Relaxed structures: Sc3CoBC3

A uniaxial stress strained Sc3CoBC3 along [100]. Positive strain is tensile. Indices refer to the conventional cell of the ordered crystal (Cm). The atoms and the rest of the lattice relaxed, so that the only stress is the imposed one.

Sc3CoBC3 (Cm), -1.5% uniaxial strain along [100], relaxed in PBE (VASP):
{"group": "Cm", "cell": {"a": 12.804, "b": 3.422, "c": 4.438, "beta": 109.21}, "sites": [["B", "2a", 0.1234, 0.5, 0.7853], ["C", "2a", 0.1222, 0.5, 0.4435], ["C", "2a", 0.3751, 0, 0.2181], ["C", "2a", 0.3768, 0, 0.5435], ["Co", "2a", 0.4995, 0, 0.9955], ["Sc", "2a", 0.1901, 0, 0.2086], ["Sc", "2a", 0.3143, 0.5, 0.815], ["Sc", "2a", 0.4988, 0.5, 0.4906]]}

Sc3CoBC3 (Cm), -0.75% uniaxial strain along [100], relaxed in PBE (VASP):
{"group": "Cm", "cell": {"a": 12.901, "b": 3.412, "c": 4.437, "beta": 109.32}, "sites": [["B", "2a", 0.1238, 0.5, 0.7853], ["C", "2a", 0.122, 0.5, 0.4431], ["C", "2a", 0.3748, 0, 0.2181], ["C", "2a", 0.3768, 0, 0.5433], ["Co", "2a", 0.4995, 0, 0.9948], ["Sc", "2a", 0.1901, 0, 0.209], ["Sc", "2a", 0.3142, 0.5, 0.8158], ["Sc", "2a", 0.4989, 0.5, 0.4906]]}

Sc3CoBC3 (Cm), +0.75% uniaxial strain along [100], relaxed in PBE (VASP):
{"group": "Cm", "cell": {"a": 13.097, "b": 3.395, "c": 4.434, "beta": 109.58}, "sites": [["B", "2a", 0.1244, 0.5, 0.785], ["C", "2a", 0.1214, 0.5, 0.4418], ["C", "2a", 0.3743, 0, 0.2185], ["C", "2a", 0.377, 0, 0.5435], ["Co", "2a", 0.4997, 0, 0.9934], ["Sc", "2a", 0.1901, 0, 0.2097], ["Sc", "2a", 0.3141, 0.5, 0.8177], ["Sc", "2a", 0.499, 0.5, 0.4904]]}

Sc3CoBC3 (Cm), +1.5% uniaxial strain along [100], relaxed in PBE (VASP):
{"group": "Cm", "cell": {"a": 13.179, "b": 3.388, "c": 4.433, "beta": 109.55}, "sites": [["B", "2a", 0.1247, 0.5, 0.4648], ["C", "2a", 0.1211, 0.5, 0.8011], ["C", "2a", 0.374, 0, 0.5292], ["C", "2a", 0.3771, 0, 0.2104], ["Co", "2a", 0.4999, 0, 0.0071], ["Sc", "2a", 0.19, 0, 0.17], ["Sc", "2a", 0.3142, 0.5, 0.8095], ["Sc", "2a", 0.499, 0.5, 0.5078]]}

Sc3CoBC3 (Cm), +1.5% uniaxial strain along [100], other dimensions held, relaxed in PBE (VASP):
{"group": "Cm", "cell": {"a": 13.189, "b": 3.403, "c": 4.443, "beta": 109.65}, "sites": [["B", "2a", 0.1246, 0.5, 0.4649], ["C", "2a", 0.1211, 0.5, 0.801], ["C", "2a", 0.3741, 0, 0.529], ["C", "2a", 0.3772, 0, 0.2106], ["Co", "2a", 0.4999, 0, 0.007], ["Sc", "2a", 0.1899, 0, 0.1699], ["Sc", "2a", 0.3143, 0.5, 0.8098], ["Sc", "2a", 0.499, 0.5, 0.5077]]}
